Relaxed structures: Cu2ZnSiS4

In Cu2ZnSiS4, one Si atom in 4 was replaced by Ga, Ge or Sb. All runs used one cell of 32 atoms, in which the atoms and the lattice relaxed.

Cu2ZnSiS4 (Pc), relaxed in r2SCAN:
{"group": "Pc", "cell": {"a": 6.112, "b": 6.369, "c": 9.573, "beta": 129.64}, "sites": [["Cu", "2a", 0.0028, 0.1541, 0.0018], ["Cu", "2a", 0.7573, 0.3289, 0.2513], ["S", "2a", 0.1403, 0.3263, 0.2622], ["S", "2a", 0.3821, 0.1423, 0.0074], ["S", "2a", 0.6268, 0.3298, 0.7435], ["S", "2a", 0.8464, 0.1751, 0.4987], ["Si", "2a", 0.4996, 0.1733, 0.503], ["Zn", "2a", 0.256, 0.3254, 0.7554]]}

Ga substituting for Si in Cu2ZnSiS4 (Pc), 1 in 4, relaxed in r2SCAN:
32
Lattice="6.1348 6.3869 0.0056 -6.1369 6.3888 0.002 6.1363 0.0034 7.3955" pbc="T T T"
Cu -0.004 5.39 0.022
S 3.849 5.469 0.047
Si -3.041 7.485 0.028
S 0.943 7.481 0.018
Si 3.095 7.481 0.027
Cu -0.002 11.779 0.012
S -2.288 5.471 0.064
S 0.793 4.266 1.848
Cu 3.051 4.274 1.847
S -2.343 8.479 1.806
S 3.795 8.501 1.787
Zn 0.014 2.108 1.852
Zn 0.013 8.48 1.912
S 0.724 10.719 1.94
Cu 3.006 10.67 1.865
Cu 3.029 0.983 3.715
Ga 0.013 5.293 3.724
S 3.98 5.277 3.694
Si 6.135 5.298 3.722
Cu 3.072 7.398 3.717
S 3.882 11.659 3.692
S 6.867 7.321 3.753
S 0.81 7.415 3.763
S 6.828 4.306 5.503
S 3.83 2.067 5.634
Cu 6.115 2.123 5.562
S 0.751 4.228 5.592
Zn 3.045 4.291 5.604
Cu 6.119 8.477 5.597
Zn 3.041 10.698 5.573
S 3.834 8.474 5.656
S 7.079 1.097 7.371

Ga substituting for Si in Cu2ZnSiS4 (Pc), 1 in 4, relaxed in PBEsol:
32
Lattice="6.0945 6.344 0.0065 -6.0963 6.3457 0.0013 6.0968 0.0037 7.3314" pbc="T T T"
Cu -0.006 5.356 0.018
Si -3.022 7.431 0.026
S 0.917 7.423 0.013
Si 3.075 7.428 0.027
Cu -0.002 11.701 0.017
S -2.261 5.414 0.072
S 3.837 5.412 0.054
Zn 0.01 2.094 1.835
S 0.799 4.238 1.815
Cu 3.037 4.242 1.831
S -2.331 8.433 1.812
S 3.767 8.456 1.794
Cu 2.985 10.594 1.845
Zn 0.008 8.425 1.896
S 0.73 10.644 1.902
Cu 3.009 0.983 3.683
Ga 0.014 5.259 3.691
S 3.935 5.25 3.653
Si 6.097 5.265 3.69
S 6.836 7.292 3.73
S 0.819 7.378 3.739
Cu 3.06 7.353 3.685
S 3.842 11.589 3.652
Cu 6.074 2.113 5.518
S 6.781 4.266 5.477
Zn 3.018 10.623 5.526
S 3.815 2.054 5.562
S 0.742 4.189 5.56
Zn 3.026 4.26 5.554
S 3.82 8.418 5.584
Cu 6.078 8.416 5.551
S 7.013 1.083 7.298

Ge substituting for Si in Cu2ZnSiS4 (Pc), 1 in 4, relaxed in r2SCAN:
32
Lattice="6.1248 6.3882 0.0014 -6.1267 6.39 0.002 6.1237 0.001 7.3947" pbc="T T T"
Cu -0.005 5.397 0.011
Si -3.039 7.494 0.025
S 0.938 7.496 0.003
Si 3.086 7.492 0.023
Cu -0.002 11.789 0.019
S -2.291 5.483 0.061
S 3.836 5.482 0.05
S -2.346 8.489 1.801
S 3.781 8.497 1.791
Zn -0.002 2.066 1.87
S 0.777 4.266 1.869
Cu 3.041 4.282 1.853
Zn -0.004 8.483 1.882
S 0.733 10.706 1.943
Cu 3.009 10.669 1.855
Cu 3.035 0.993 3.714
Ge 0.015 5.287 3.72
S 3.987 5.272 3.691
Si 6.137 5.288 3.72
Cu 3.069 7.383 3.711
S 3.9 11.663 3.688
S 6.871 7.305 3.752
S 0.796 7.383 3.757
S 6.827 4.294 5.497
S 3.811 2.08 5.638
Cu 6.089 2.117 5.56
S 0.738 4.243 5.568
Zn 3.072 4.306 5.598
S 3.813 8.477 5.648
Cu 6.094 8.478 5.576
Zn 3.042 10.694 5.6
S 7.063 1.111 7.375

Ge substituting for Si in Cu2ZnSiS4 (Pc), 1 in 4, relaxed in PBEsol:
32
Lattice="6.0838 6.3476 0.0024 -6.0858 6.3496 0.0009 6.084 0.0009 7.3347" pbc="T T T"
Cu -0.004 5.364 0.012
Si -3.018 7.444 0.024
Si 3.066 7.442 0.023
Cu 0 11.716 0.021
S -2.264 5.43 0.069
S 3.823 5.429 0.058
S 0.783 4.237 1.831
Cu 3.024 4.253 1.835
S -2.334 8.446 1.807
S 3.752 8.454 1.798
Cu 2.989 10.598 1.837
Zn -0.004 2.054 1.855
Zn -0.007 8.43 1.868
S 0.738 10.637 1.906
S 3.852 11.597 3.65
Cu 3.016 0.99 3.685
S 3.941 5.246 3.652
Ge 0.016 5.256 3.689
Si 6.098 5.257 3.691
Cu 3.055 7.337 3.683
S 6.838 7.278 3.731
S 0.805 7.356 3.735
Cu 6.049 2.107 5.515
S 0.731 4.203 5.545
S 6.778 4.257 5.474
Cu 6.054 8.424 5.531
S 3.796 2.067 5.571
Zn 3.049 4.277 5.552
S 3.798 8.424 5.581
Zn 3.02 10.624 5.555
S 6.997 1.096 7.306
S 6.996 7.441 7.331

Sb substituting for Si in Cu2ZnSiS4 (Pc), 1 in 4, spin-polarized, relaxed in r2SCAN:
32
Lattice="6.1754 6.4398 0.0066 -6.1817 6.4459 0.0055 6.1775 0.0039 7.4571" pbc="T T T"
Cu -0.014 5.448 0.019
S 3.877 5.529 0.033
Si -3.052 7.549 0.035
S 0.965 7.528 0.041
Si 3.12 7.543 0.022
Cu -0.015 11.9 0.028
S -2.297 5.536 0.092
S 0.885 4.192 1.688
Zn 0.011 2.049 1.82
S -2.351 8.528 1.831
S 3.832 8.577 1.772
Cu 3.129 4.293 1.852
Zn 0.005 8.603 1.879
Cu 2.967 10.733 1.855
S 0.685 10.842 1.965
S 3.997 5.324 3.733
Cu 3.155 7.488 3.747
S 3.665 11.747 3.732
Cu 2.99 1.015 3.753
Sb 0.007 5.336 3.76
Si 6.16 5.353 3.757
S 6.863 7.393 3.781
S 0.909 7.676 3.784
S 6.825 4.367 5.55
Cu 6.148 2.16 5.612
S 3.858 2.07 5.68
Zn 3.163 4.32 5.689
Cu 6.16 8.523 5.673
S 3.864 8.566 5.738
Zn 2.988 10.764 5.688
S 0.849 4.176 5.823
S 7.153 1.094 7.395

Sb substituting for Si in Cu2ZnSiS4 (Pc), 1 in 4, spin-polarized, relaxed in PBEsol:
32
Lattice="6.1235 6.3909 0.0072 -6.136 6.4029 0.0032 6.1304 0.0001 7.3989" pbc="T T T"
Cu -0.02 5.413 0.01
S 3.853 5.471 0.043
Si -3.035 7.497 0.031
S 0.929 7.469 0.031
Si 3.09 7.488 0.022
Cu -0.021 11.82 0.04
S -2.275 5.48 0.1
S 0.884 4.16 1.646
Zn 0.002 2.035 1.808
Cu 3.105 4.263 1.838
S -2.343 8.484 1.834
S 3.789 8.525 1.784
Cu 2.951 10.655 1.838
Zn -0.006 8.537 1.864
S 0.692 10.759 1.93
Cu 2.974 1.021 3.723
Sb 0.019 5.282 3.731
S 3.944 5.291 3.695
Si 6.116 5.312 3.727
Cu 3.128 7.43 3.718
S 3.631 11.679 3.695
S 6.823 7.357 3.759
S 0.901 7.625 3.759
S 6.773 4.319 5.525
S 3.836 2.055 5.614
Cu 6.099 2.142 5.569
Zn 3.132 4.286 5.643
Cu 6.104 8.454 5.624
Zn 2.968 10.686 5.638
S 3.837 8.5 5.664
S 6.96 10.521 5.816
S 7.072 1.079 7.327
